Relaxed structures: Ba6Mg2In

Films of Ba6Mg2In were cut with (001), (010), (100) or (110) faces. Each has the bulk's composition, and bare surfaces. Indices refer to the conventional cell of the ordered crystal (Fmmm). On the tetragonal axes of the simpler crystal in which Mg and In aren't told apart, (001) is of the type {110}, (010) is of the type {001}, (100) is of the type {110} and (110) is of the type {112}. The in-plane lattice was held at the bulk's, and all atoms relaxed.

The (001) surface of Ba6Mg2In (Fmmm), 9.1 Å film, relaxed in r2SCAN:
9
Lattice="8.3647 0.0742 0 -2.3318 5.7204 0 0 0 19.259" pbc="T T F"
Mg 0 0 6.573
Ba 5.252 2.141 6.712
Ba 0.78 3.654 6.712
Ba 1.876 0.765 9.629
In -1.166 2.86 9.629
Ba 4.157 5.03 9.629
Ba 5.252 2.141 12.547
Ba 0.78 3.654 12.547
Mg 0 0 12.686

The (001) surface of Ba6Mg2In (Fmmm), 9.1 Å film, relaxed in PBEsol:
9
Lattice="8.0236 0.0001 0 -2.2864 5.609 0 0 0 19.259" pbc="T T F"
Mg 0 0 6.646
Ba 4.986 2.033 6.753
Ba 0.751 3.577 6.753
Ba 1.839 0.75 9.629
In -1.143 2.805 9.629
Ba 3.898 4.859 9.629
Ba 4.986 2.033 12.506
Ba 0.751 3.577 12.506
Mg 0 0 12.613

The (010) surface of Ba6Mg2In (Fmmm), 14.9 Å film, relaxed in r2SCAN:
18
Lattice="9.7814 0.0043 0 -1.9533 5.8605 0 0 0 24.4888" pbc="T T F"
Ba 5.955 1.985 6.256
Ba 1.873 3.88 6.256
Ba 0 0 6.397
In -0.977 2.93 8.233
Mg 3.061 1.02 8.296
Mg 4.767 4.844 8.296
Ba 0 0 10.329
Ba 5.975 1.991 10.4
Ba 1.854 3.874 10.4
Ba 2.83 0.943 14.089
Ba 4.998 4.922 14.089
Ba -0.977 2.93 14.16
Mg 5.743 1.914 16.193
Mg 2.085 3.951 16.193
In 0 0 16.256
Ba -0.977 2.93 18.092
Ba 2.85 0.95 18.233
Ba 4.978 4.915 18.233

The (010) surface of Ba6Mg2In (Fmmm), 14.9 Å film, relaxed in PBEsol:
18
Lattice="9.578 0 0 -1.9152 5.7463 0 0 0 24.4888" pbc="T T F"
Ba 5.826 1.942 6.458
Ba 1.836 3.804 6.458
Ba 0 0 6.599
In -0.958 2.873 8.424
Mg 2.981 0.994 8.478
Mg 4.681 4.753 8.478
Ba 0 0 10.467
Ba 5.842 1.947 10.531
Ba 1.821 3.799 10.531
Ba 2.779 0.926 13.958
Ba -0.958 2.873 14.022
Ba 4.884 4.82 13.958
Mg 5.639 1.879 16.01
Mg 2.024 3.867 16.01
In 0 0 16.065
Ba -0.958 2.873 17.89
Ba 2.794 0.931 18.031
Ba 4.869 4.815 18.031

The (100) surface of Ba6Mg2In (Fmmm), 12.1 Å film, relaxed in r2SCAN:
36
Lattice="12.1057 0.1435 0 -2.2641 11.8929 0 0 0 22.0857" pbc="T T F"
Ba 5.824 2.547 6.373
Ba 8.502 5.822 6.373
Ba 1.34 6.214 6.373
Ba 4.017 9.489 6.373
Ba 1.305 1.596 6.496
Mg 9.633 2.165 6.471
Mg 0.208 9.871 6.471
Ba 8.537 10.441 6.496
In 4.921 6.018 6.778
Mg 7.319 4.058 9.345
Mg 2.523 7.979 9.345
In 0 0 9.355
Ba 8.427 0.497 9.5
Ba 11.028 3.678 9.5
Ba -1.187 8.358 9.5
Ba 1.414 11.539 9.5
Ba 3.607 4.411 9.647
Ba 6.235 7.625 9.647
Ba 1.314 1.607 12.439
Ba 8.528 10.43 12.439
Ba 5.998 2.483 12.586
Ba 8.599 5.664 12.586
Ba 1.242 6.372 12.586
Ba 3.843 9.553 12.586
Mg 9.708 2.104 12.741
In 4.921 6.018 12.73
Mg 0.134 9.932 12.741
In 0 0 15.308
Mg 7.393 3.997 15.614
Ba 3.616 4.422 15.59
Ba 6.226 7.614 15.59
Mg 2.448 8.04 15.614
Ba 8.525 0.34 15.713
Ba 11.202 3.614 15.713
Ba -1.361 8.422 15.713
Ba 1.317 11.697 15.713

The (100) surface of Ba6Mg2In (Fmmm), 12.1 Å film, relaxed in PBEsol:
36
Lattice="11.7376 0.0003 0 -2.3313 11.5038 0 0 0 22.0857" pbc="T T F"
Ba 5.612 2.35 6.452
Ba 8.218 5.537 6.452
Ba 1.188 5.967 6.452
Ba 3.794 9.155 6.452
Ba 1.271 1.555 6.594
Mg 9.322 1.975 6.584
Mg 0.084 9.529 6.584
Ba 8.135 9.949 6.594
In 4.703 5.752 6.839
In 0 0 9.427
Mg 7.043 3.839 9.386
Mg 2.363 7.665 9.386
Ba 8.136 0.344 9.535
Ba 10.686 3.462 9.535
Ba -1.279 8.042 9.535
Ba 1.27 11.161 9.535
Ba 3.414 4.175 9.649
Ba 5.993 7.329 9.649
Ba 1.29 1.577 12.437
Ba 8.117 9.927 12.437
Ba 5.755 2.29 12.551
Ba 8.305 5.409 12.551
Ba 1.101 6.095 12.551
Ba 3.651 9.214 12.551
Mg 9.398 1.913 12.699
In 4.703 5.752 12.659
Mg 0.008 9.591 12.699
In 0 0 15.247
Mg 7.119 3.777 15.501
Ba 3.432 4.197 15.492
Ba 5.974 7.307 15.492
Mg 2.287 7.727 15.501
Ba 8.222 0.215 15.634
Ba 10.829 3.403 15.634
Ba -1.422 8.101 15.634
Ba 1.184 11.289 15.634

The (110) surface of Ba6Mg2In (Fmmm), 11.2 Å film, relaxed in r2SCAN:
36
Lattice="18.5618 0 0 0 8.3646 0 0 0 22.9457" pbc="T T F"
Ba 0 5.26 6.375
Ba 6.501 5.305 6.398
Ba 12.061 5.305 6.398
Mg 3.215 7.157 7.226
Mg 15.347 7.157 7.226
In 9.281 7.042 7.692
Ba 0 0.707 7.914
Ba 6.394 0.781 8.01
Ba 12.167 0.781 8.01
Ba 3.099 4.048 9.197
Ba 15.463 4.048 9.197
Ba 9.281 3.976 9.514
In 0 6.027 9.794
Mg 6.181 6.001 9.943
Mg 12.381 6.001 9.943
Ba 3.055 7.841 10.8
Ba 15.506 7.841 10.8
Ba 9.281 7.782 11.115
Ba 0 2.988 11.831
Ba 6.226 2.929 12.145
Ba 12.336 2.929 12.145
Mg 3.1 4.77 13.003
Mg 15.462 4.77 13.003
In 9.281 4.743 13.152
Ba 0 6.795 13.432
Ba 6.182 6.723 13.749
Ba 12.38 6.723 13.749
Ba 2.886 1.625 14.935
Ba 15.675 1.625 14.935
Ba 9.281 1.698 15.031
In 0 3.729 15.253
Mg 6.066 3.613 15.719
Mg 12.496 3.613 15.719
Ba 2.78 5.465 16.547
Ba 15.782 5.465 16.547
Ba 9.281 5.511 16.571

The (110) surface of Ba6Mg2In (Fmmm), 11.2 Å film, relaxed in PBEsol:
36
Lattice="18.1732 0 0 0 8.0236 0 0 0 22.9457" pbc="T T F"
Ba 0 5.055 6.487
Ba 6.347 5.102 6.484
Ba 11.826 5.102 6.484
Mg 3.144 6.91 7.347
Mg 15.03 6.91 7.347
In 9.087 6.805 7.775
Ba 0 0.754 7.987
Ba 6.241 0.824 8.079
Ba 11.932 0.824 8.079
Ba 3.03 3.853 9.244
Ba 15.144 3.853 9.244
Ba 9.087 3.777 9.532
In 0 5.803 9.859
Mg 6.065 5.778 9.982
Mg 12.108 5.778 9.982
Ba 2.99 7.577 10.838
Ba 15.183 7.577 10.838
Ba 9.087 7.535 11.131
Ba 0 2.796 11.815
Ba 6.096 2.754 12.107
Ba 12.077 2.754 12.107
Mg 3.022 4.553 12.964
Mg 15.152 4.553 12.964
In 9.087 4.528 13.087
Ba 0 6.554 13.414
Ba 6.057 6.478 13.702
Ba 12.116 6.478 13.702
Ba 2.846 1.484 14.867
Ba 15.328 1.484 14.867
Ba 9.087 1.553 14.959
In 0 3.527 15.171
Mg 5.943 3.421 15.599
Mg 12.23 3.421 15.599
Ba 2.74 5.229 16.461
Ba 15.434 5.229 16.461
Ba 9.087 5.276 16.459
